Relaxed structures: In4GaSb5

Films of In4GaSb5 with (010) faces were cut to different thicknesses. Each has the bulk's composition, and bare surfaces. Indices refer to the conventional cell of the ordered crystal (Cm). On the cubic axes of the simpler crystal in which Ga and In aren't told apart, (010) is of the type {110}. The in-plane lattice was held at the bulk's, and all atoms relaxed.

The (010) surface of In4GaSb5 (Cm), 4.6 Å film, relaxed in PBE (VASP):
20
Lattice="13.8638 0 0 -3.0663 10.9159 0 0 0 15.3233" pbc="T T F"
Sb 10.956 5.899 6.074
Sb -1.28 10.278 6.1
Sb 3.249 3.806 6.246
Sb 4.98 8.213 6.244
Sb 9.473 1.415 6.252
In -0.996 7.67 7.243
In 11.33 3.34 7.294
In 3.596 1.185 7.354
In 5.175 5.594 7.393
Ga 6.737 9.909 7.366
In 13.64 0.136 7.931
Ga 1.339 4.451 7.958
In 8.994 6.643 7.97
In 2.865 8.798 8.029
In 7.469 2.212 8.08
Sb -0.418 2.755 9.079
Sb 1.008 6.873 9.071
Sb 8.647 9.264 9.078
Sb 5.558 0.441 9.25
Sb 7.185 4.82 9.224

The (010) surface of In4GaSb5 (Cm), 7.0 Å film, relaxed in PBE (VASP):
30
Lattice="13.8638 0 0 -3.0663 10.9159 0 0 0 17.6466" pbc="T T F"
Sb 9.267 1.483 6.233
Sb 10.716 5.998 6.191
Sb 4.733 8.324 6.232
Sb -1.614 10.355 6.189
Sb 2.901 3.936 6.334
In 3.549 1.215 6.936
In 11.348 3.319 6.943
In -0.969 7.681 6.933
In 5.154 5.592 6.958
Ga 6.738 9.906 7.038
Sb 5.58 0.466 8.823
In 8.045 1.997 8.823
Sb -0.428 2.723 8.823
Ga 1.843 4.286 8.823
Sb 7.186 4.785 8.823
In 9.559 6.45 8.823
Sb 1.061 6.919 8.823
In 3.434 8.628 8.823
Sb 8.641 9.235 8.823
In -2.767 10.823 8.823
Ga 6.738 9.906 10.609
In 3.549 1.215 10.711
In 11.348 3.319 10.703
In 5.154 5.592 10.689
In -0.969 7.681 10.713
Sb 2.901 3.936 11.312
Sb 9.267 1.483 11.414
Sb 4.733 8.324 11.415
Sb 10.716 5.998 11.456
Sb -1.614 10.355 11.458

The (010) surface of In4GaSb5 (Cm), 9.3 Å film, relaxed in PBE (VASP):
40
Lattice="13.8638 0 0 -3.0663 10.9159 0 0 0 19.9699" pbc="T T F"
Sb 10.721 5.996 6.139
Sb -1.595 10.348 6.148
Sb 9.303 1.476 6.19
Sb 4.755 8.317 6.182
Sb 2.895 3.93 6.316
In 3.483 1.234 7.07
In 11.289 3.351 7.066
In 5.08 5.618 7.081
In -1.043 7.695 7.052
Ga 6.676 9.926 7.141
In 7.917 2.059 8.648
In 9.391 6.526 8.641
In 3.297 8.672 8.646
Ga 1.708 4.323 8.711
In -2.917 10.865 8.656
Sb 5.516 0.495 8.914
Sb -0.508 2.75 8.93
Sb 7.095 4.815 8.913
Sb 0.984 6.94 8.907
Sb 8.533 9.281 8.958
Sb 3.134 3.823 11.012
Sb 4.89 8.208 11.04
Sb 9.449 1.482 11.063
Sb 10.915 5.953 11.056
Sb -1.37 10.273 11.057
In 3.992 1.068 11.329
In 11.762 3.214 11.323
In 5.548 5.407 11.314
In -0.548 7.517 11.322
Ga 7.106 9.781 11.259
Ga 1.277 4.468 12.828
In 13.545 0.16 12.889
In 7.422 2.237 12.918
In 8.881 6.692 12.9
In 2.823 8.809 12.904
Sb 8.294 9.388 13.654
Sb 5.322 0.538 13.831
Sb -0.644 2.859 13.788
Sb 6.87 4.89 13.822
Sb 0.838 6.934 13.779
